Relaxed structures: Cs2MnTe2

In Cs2MnTe2, every Te atom was replaced by S or Se. Each began in the structure of Cs2MnTe2, and the atoms and the lattice relaxed within its symmetry.

Cs2MnS2 (Ibam), spin-polarized, relaxed in r2SCAN (VASP):
{"group": "Ibam", "cell": {"a": 7.364, "b": 13.948, "c": 6.516}, "sites": [["Cs", "8j", 0.1614, 0.3502, 0.5], ["Mn", "4a", 0, 0, 0.25], ["S", "8j", 0.1748, 0.0942, 0.5]]}

Cs2MnSe2 (Ibam), held on the lattice of Cs2MnTe2, spin-polarized, relaxed in r2SCAN (VASP):
{"group": "Ibam", "cell": {"a": 7.998, "b": 15.425, "c": 7.269}, "sites": [["Cs", "8j", 0.1879, 0.1428, 0], ["Mn", "4b", 0, 0.5, 0.25], ["Se", "8j", 0.1648, 0.4101, 0]]}

Cs2MnSe2 (Ibam), held on the lattice of Cs2MnTe2, spin-polarized, relaxed in PBEsol (VASP):
{"group": "Ibam", "cell": {"a": 7.823, "b": 15.149, "c": 7.124}, "sites": [["Cs", "8j", 0.1915, 0.3581, 0.5], ["Mn", "4a", 0, 0, 0.25], ["Se", "8j", 0.1647, 0.0901, 0.5]]}
